Zr6NiIn2 (P-62m)

This crystal was derived from Zr6NiGa2 (P-62m) by replacing Ga by In.

Method
VASP relaxed the cell in r2SCAN, with PBE PAW potentials (Ni, Zr_sv, In_d), a 500 eV cutoff, Gaussian smearing of 0.1 eV. A copy was also relaxed with PBEsol (VASP), the machine-learned potential SevenNet-l3i5 and GAM (VASP).

Computing times, on virtual CPUs of a shared Intel Xeon server
Method | k-points | One run
r2SCAN (VASP) | 5×5×10 | not given
r2SCAN (GPAW) | 5×5×10 | 18 min on 8 CPUs
PBEsol (VASP) | 5×5×10 | not given
GAM (VASP) | 5×5×10 | not given
SevenNet-l3i5 | n/a | under 1 s on 1 CPU
PBEsol+DMFT (w2dynamics) | 10×6×6 | not given
One run is the wall time to compute the 9-atom cell from scratch, at fixed geometry with those k-points, plus any analysis of its bands, orbitals and charges, which differs between methods. DMFT's k-points and times are for primitive cells, which can have fewer atoms, and one run covers its bands and all the iterations of its loop.

The properties listed below are for a state with no moment on Ni. GAM is a nonseparable gradient functional of the Minnesota family, made for molecules, including those with transition metals. The density of states is a broadened average over interpolated bands, and can be 20% or more from the value at the Fermi level itself.

Structure
data_Zr6NiIn2
_symmetry_space_group_name_H-M 'P-62m'
_symmetry_Int_Tables_number 189
_cell_length_a 8.078
_cell_length_b 8.078
_cell_length_c 3.445
_cell_angle_alpha 90
_cell_angle_beta 90
_cell_angle_gamma 120
loop_
_atom_site_label
_atom_site_fract_x
_atom_site_fract_y
_atom_site_fract_z
Ni1 0 0 0
In1 0.3333 0.6667 0.5
Zr1 0 0.6064 0
Zr2 0 0.2442 0.5

Properties
Formation energy (eV/atom): r2SCAN gives −0.330, PBEsol gives −0.299, SevenNet-l3i5 gives −0.289, GAM gives −0.222
Volume per atom (Å³): r2SCAN gives 21.63, PBEsol gives 20.86, SevenNet-l3i5 gives 21.82, GAM gives 22.02
Bulk modulus (GPa): SevenNet-l3i5 gives 94
Density of states at E_F (states/eV per atom): r2SCAN gives 1.18, PBEsol gives 1.28, GAM gives 1.24

It has no band gap in r2SCAN, and the states at the Fermi level are mainly Zr d. Dynamical mean-field theory (PBEsol+DMFT in w2dynamics; U = 8.5 eV and J = 0.93 eV on Ni d) describes the paramagnet at 600 K. Such results depend on U and J. The paramagnet is a Fermi liquid. It has a mass enhancement of 1.0 and no large unscreened d moment.

Stability
At 0 K, SevenNet-l3i5 finds it unstable, with imaginary vibration in a supercell of 36 atoms (down to 38i cm⁻¹).